Relaxed structures: W2MoO9

In W2MoO9, every W atom was replaced by Cr or Re. Each began in the structure of W2MoO9, and the atoms and the lattice relaxed within its symmetry.

W2MoO9 (P4/mmm), unstable to distortion according to a learned potential, relaxed in PBE (VASP):
{"group": "P4/mmm", "cell": {"a": 3.83, "c": 11.489}, "sites": [["Mo", "1a", 0, 0, 0], ["O", "1b", 0, 0, 0.5], ["O", "2f", 0, 0.5, 0], ["O", "2g", 0, 0, 0.1662], ["O", "4i", 0, 0.5, 0.3329], ["W", "2g", 0, 0, 0.3329]]}

Cr2MoO9 (P4/mmm), spin-polarized, unstable to distortion according to a learned potential, relaxed in PBE (VASP):
{"group": "P4/mmm", "cell": {"a": 3.706, "c": 11.016}, "sites": [["Cr", "2g", 0, 0, 0.3371], ["Mo", "1a", 0, 0, 0], ["O", "1b", 0, 0, 0.5], ["O", "2f", 0, 0.5, 0], ["O", "2g", 0, 0, 0.1737], ["O", "4i", 0, 0.5, 0.3379]]}

Re2MoO9 (P4/mmm), unstable to distortion according to a learned potential, relaxed in PBE (VASP):
{"group": "P4/mmm", "cell": {"a": 3.799, "c": 11.412}, "sites": [["Mo", "1a", 0, 0, 0], ["O", "1b", 0, 0, 0.5], ["O", "2f", 0, 0.5, 0], ["O", "2g", 0, 0, 0.1693], ["O", "4i", 0, 0.5, 0.3345], ["Re", "2g", 0, 0, 0.3332]]}

Re2MoO9 (P4/mmm), held on the lattice of W2MoO9, relaxed in PBE (VASP):
{"group": "P4/mmm", "cell": {"a": 3.83, "c": 11.489}, "sites": [["Mo", "1a", 0, 0, 0], ["O", "1b", 0, 0, 0.5], ["O", "2f", 0, 0.5, 0], ["O", "2g", 0, 0, 0.1696], ["O", "4i", 0, 0.5, 0.3345], ["Re", "2g", 0, 0, 0.3332]]}
